LiYZn4Ge4 (P4mm)

LiYZn4Ge4 was modelled from LiLaAu4Ge4 (P4mm; itself made from LaPt2Ge2 by substitution) by replacing Au by Zn, then replacing La by Y.

Method
GPAW relaxed the cell in PBEsol, with GPAW's PBE PAW data sets, plane waves to 500 eV, Gaussian smearing of 0.1 eV. A copy was also relaxed with the machine-learned potential SevenNet-0.

Computing times, on virtual CPUs of a shared server
Method | k-points | One run
PBEsol (GPAW) | 8×8×3 | 2.8 min on 2 CPUs
r2SCAN (VASP) | 8×8×3 | not given
SevenNet-0 | n/a | under 1 s on 1 CPU
One run is the wall time to compute the 10-atom cell from scratch, at fixed geometry with those k-points, plus any analysis of its bands, orbitals and charges, which differs between methods.

The density of states is a broadened average over interpolated bands, and can be 20% or more from the value at the Fermi level itself.

Structure
The crystal is tetragonal (P4mm). Its primitive cell in fractional coordinates:
a, b, c = 4.141, 4.141, 10.595 Å; α, β, γ = 90°, 90°, 90°
Li 0.5 0.5 0.776
Ge 0.5 0 0.4957
Ge 0 0.5 0.4957
Ge 0 0 0.8619
Ge 0.5 0.5 0.1389
Y 0 0 0.2438
Zn 0.5 0 0.9945
Zn 0 0.5 0.9945
Zn 0 0 0.6379
Zn 0.5 0.5 0.361

Properties
Property | PBEsol | SevenNet-0
Formation energy (eV/atom) | −0.231 | −0.234
Volume per atom (Å³) | 18.17 | 19.00
Density of states at E_F (states/eV per atom) | 0.21 | n/a

It has no band gap in PBEsol.

Stability
At 0 K, SevenNet-0 finds a vibration that is very soft or unstable.